MgNi2Te3 (P6322)

MgNi2Te3 was built from MgTe (P63/mmc) by replacing 66.7% of the Mg by Ni in an ordered pattern.

PBEsol: plane-wave DFT (our DFT code), gave the structure
MACE-MPA-0: machine-learned potential, relaxed for itself
r2SCAN: meta-GGA DFT (our DFT code), relaxed for itself

Computing times, on virtual CPUs of a shared AMD EPYC server
Method | k-points | One run
PBEsol (our DFT code) | 4×5×5 | 45 s on 1 CPU
r2SCAN (our DFT code) | 4×5×5 | 46 s on 1 CPU
MVS (VASP) | 4×5×5 | not given
HSE06 (VASP) | 3×3×3 | not given
HISS (our DFT code) | 4×5×5 | 2.7 min on 6 CPUs
MACE-MPA-0 | n/a | under 1 s on 1 CPU
PBEsol+DMFT (w2dynamics) | 6×6×6 | not given
One run is the wall time to compute the 12-atom cell from scratch, at fixed geometry with those k-points, plus any analysis of its bands, orbitals and charges, which differs between methods. DMFT's k-points and times are for primitive cells, which can have fewer atoms, and one run covers its bands and all the iterations of its loop.

The properties listed below are for a state with no moment on Ni. The density of states is a broadened average over interpolated bands, and can be 20% or more from the value at the Fermi level itself.

Formation energy (eV/atom): PBEsol gives −0.242, MACE-MPA-0 gives −0.252, r2SCAN gives −0.249
Volume per atom (Å³): PBEsol gives 20.14, MACE-MPA-0 gives 21.25, r2SCAN gives 20.93
Bulk modulus (GPa): PBEsol gives 82, MACE-MPA-0 gives 68
Density of states within 0.4 eV of E_F (states/eV per atom): PBEsol gives 0.59, r2SCAN gives 0.58
Shear modulus (GPa): PBEsol gives 23, MACE-MPA-0 gives 20

It has no band gap in PBEsol, and the states at the Fermi level are mainly Ni d and Te p. It has none in HISS either. The hybrid HISS in our DFT code disagrees on the density of states within 0.4 eV of E_F, giving 0.37 states/eV per atom. Dynamical mean-field theory (PBEsol+DMFT in w2dynamics; U = 8.5 eV and J = 0.93 eV on Ni d; a static U of 2 eV on Te p) describes the paramagnet at 600 K. Such results depend on U and J, and some true Mott insulators stay metals. The paramagnet is a Fermi liquid. It has a mass enhancement of 1.5 and no large unscreened d moment.

At 0 K, PBEsol finds no imaginary vibration at the zone centre, though r2SCAN finds a vibration that is very soft or unstable.

data_MgNi2Te3
_symmetry_space_group_name_H-M 'P6322'
_symmetry_Int_Tables_number 182
_cell_length_a 7.11
_cell_length_b 7.11
_cell_length_c 5.522
_cell_angle_alpha 90
_cell_angle_beta 90
_cell_angle_gamma 120
loop_
_atom_site_label
_atom_site_fract_x
_atom_site_fract_y
_atom_site_fract_z
Ni1 0.3333 0.6667 0.25
Ni2 0 0 0.25
Mg1 0.6667 0.3333 0.25
Te1 0 0.6818 0